Relaxed structures: HfSiTe

Biaxial strain was applied to a sheet of HfSiTe in its plane. Positive strain is tensile. Only the atoms relaxed in the strained cells.

A sheet of HfSiTe, relaxed in BLYP (VASP):
6
Lattice="3.7356 0 0 0 3.7356 0 0 0 20.057" pbc="T T F"
Te 1.868 0 6.487
Hf 0 1.868 7.911
Si 0 0 10.029
Si 1.868 1.868 10.029
Hf 1.868 0 12.146
Te 0 1.868 13.57

A sheet of HfSiTe, relaxed in optB88-vdW (CP2K):
6
Lattice="3.6738 0 0 0 3.6738 0 0 0 20.057" pbc="T T F"
Te 1.837 0 6.502
Hf 0 1.837 7.934
Si 0 0 10.029
Si 1.837 1.837 10.029
Hf 1.837 0 12.123
Te 0 1.837 13.555

A sheet of HfSiTe, +0.5% biaxial strain in its plane, relaxed in r2SCAN (VASP):
6
Lattice="3.6667 0 0 0 3.6667 0 0 0 20.057" pbc="T T F"
Te 1.833 0 6.556
Hf 0 1.833 7.938
Si 0 0 10.029
Si 1.833 1.833 10.029
Hf 1.833 0 12.119
Te 0 1.833 13.501

A sheet of HfSiTe, +0.5% biaxial strain in its plane, relaxed in PBEsol (GPAW):
6
Lattice="3.6357 0 0 0 3.6357 0 0 0 20.057" pbc="T T F"
Te 1.818 0 6.573
Hf 0 1.818 7.936
Si 0 0 10.029
Si 1.818 1.818 10.029
Hf 1.818 0 12.121
Te 0 1.818 13.484

A sheet of HfSiTe, +0.5% biaxial strain in its plane, relaxed in BLYP (VASP):
6
Lattice="3.7545 0 0 0 3.7545 0 0 0 20.057" pbc="T T F"
Te 1.877 0 6.502
Hf 0 1.877 7.916
Si 0 0 10.029
Si 1.877 1.877 10.029
Hf 1.877 0 12.141
Te 0 1.877 13.556

A sheet of HfSiTe, +0.5% biaxial strain in its plane, relaxed in optB88-vdW (CP2K):
6
Lattice="3.6925 0 0 0 3.6925 0 0 0 20.057" pbc="T T F"
Te 1.846 0 6.518
Hf 0 1.846 7.939
Si 0 0 10.029
Si 1.846 1.846 10.029
Hf 1.846 0 12.118
Te 0 1.846 13.539

A sheet of HfSiTe, +1% biaxial strain in its plane, relaxed in r2SCAN (VASP):
6
Lattice="3.6849 0 0 0 3.6849 0 0 0 20.057" pbc="T T F"
Te 1.842 0 6.573
Hf 0 1.842 7.944
Si 0 0 10.029
Si 1.842 1.842 10.029
Hf 1.842 0 12.113
Te 0 1.842 13.484

A sheet of HfSiTe, +1% biaxial strain in its plane, relaxed in PBEsol (GPAW):
6
Lattice="3.6538 0 0 0 3.6538 0 0 0 20.057" pbc="T T F"
Te 1.827 0 6.589
Hf 0 1.827 7.941
Si 0 0 10.029
Si 1.827 1.827 10.029
Hf 1.827 0 12.116
Te 0 1.827 13.468

A sheet of HfSiTe, +1% biaxial strain in its plane, relaxed in BLYP (VASP):
6
Lattice="3.7731 0 0 0 3.7731 0 0 0 20.057" pbc="T T F"
Te 1.887 0 6.515
Hf 0 1.887 7.92
Si 0 0 10.029
Si 1.887 1.887 10.029
Hf 1.887 0 12.137
Te 0 1.887 13.542

A sheet of HfSiTe, +1% biaxial strain in its plane, relaxed in optB88-vdW (CP2K):
6
Lattice="3.7109 0 0 0 3.7109 0 0 0 20.057" pbc="T T F"
Te 1.855 0 6.532
Hf 0 1.855 7.944
Si 0 0 10.029
Si 1.855 1.855 10.029
Hf 1.855 0 12.113
Te 0 1.855 13.525

A sheet of HfSiTe, +2% biaxial strain in its plane, relaxed in r2SCAN (VASP):
6
Lattice="3.7214 0 0 0 3.7214 0 0 0 20.057" pbc="T T F"
Te 1.861 0 6.6
Hf 0 1.861 7.952
Si 0 0 10.029
Si 1.861 1.861 10.029
Hf 1.861 0 12.105
Te 0 1.861 13.457

A sheet of HfSiTe, +2% biaxial strain in its plane, relaxed in PBEsol (GPAW):
6
Lattice="3.6899 0 0 0 3.6899 0 0 0 20.057" pbc="T T F"
Te 1.845 0 6.622
Hf 0 1.845 7.95
Si 0 0 10.029
Si 1.845 1.845 10.029
Hf 1.845 0 12.108
Te 0 1.845 13.435

A sheet of HfSiTe, +2% biaxial strain in its plane, relaxed in BLYP (VASP):
6
Lattice="3.8105 0 0 0 3.8105 0 0 0 20.057" pbc="T T F"
Te 1.905 0 6.542
Hf 0 1.905 7.928
Si 0 0 10.029
Si 1.905 1.905 10.029
Hf 1.905 0 12.129
Te 0 1.905 13.515

A sheet of HfSiTe, +2% biaxial strain in its plane, relaxed in optB88-vdW (CP2K):
6
Lattice="3.7476 0 0 0 3.7476 0 0 0 20.057" pbc="T T F"
Te 1.874 0 6.557
Hf 0 1.874 7.95
Si 0 0 10.029
Si 1.874 1.874 10.029
Hf 1.874 0 12.107
Te 0 1.874 13.5
